Relaxed structures: Sc2GaN3

In Sc2GaN3, one Ga atom in 4 was replaced by Al, Si or Cd. All runs used one cell of 24 atoms, in which the atoms and the lattice relaxed.

Al substituting for Ga in Sc2GaN3 (P-3m1), 1 in 4, relaxed in PBEsol (VASP):
{"group": "P-3m1", "cell": {"a": 6.232, "c": 7.498}, "sites": [["Al", "1a", 0, 0, 0], ["Ga", "3e", 0, 0.5, 0], ["N", "1b", 0, 0, 0.5], ["N", "2d", "1/3", "2/3", 0.1562], ["N", "3f", 0, 0.5, 0.5], ["N", "6i", 0.1635, 0.327, 0.8447], ["Sc", "2d", "1/3", "2/3", 0.676], ["Sc", "6i", 0.1666, 0.3333, 0.3266]]}

Si substituting for Ga in Sc2GaN3 (P-3m1), 1 in 4, relaxed in PBEsol (VASP):
{"group": "P-3m1", "cell": {"a": 6.184, "c": 7.515}, "sites": [["Ga", "3e", 0, 0.5, 0], ["N", "1b", 0, 0, 0.5], ["N", "2d", "1/3", "2/3", 0.1533], ["N", "3f", 0, 0.5, 0.5], ["N", "6i", 0.1571, 0.3143, 0.8521], ["Sc", "2d", "1/3", "2/3", 0.6747], ["Sc", "6i", 0.167, 0.334, 0.3293], ["Si", "1a", 0, 0, 0]]}

Cd substituting for Ga in Sc2GaN3 (P-3m1), 1 in 4, spin-polarized, relaxed in PBEsol (VASP):
{"group": "P-3m1", "cell": {"a": 6.327, "c": 7.552}, "sites": [["Cd", "1a", 0, 0, 0], ["Ga", "3e", 0, 0.5, 0], ["N", "1b", 0, 0, 0.5], ["N", "2d", "1/3", "2/3", 0.1576], ["N", "3f", 0, 0.5, 0.5], ["N", "6i", 0.1749, 0.3498, 0.8339], ["Sc", "2d", "1/3", "2/3", 0.6663], ["Sc", "6i", 0.1662, 0.3324, 0.3251]]}
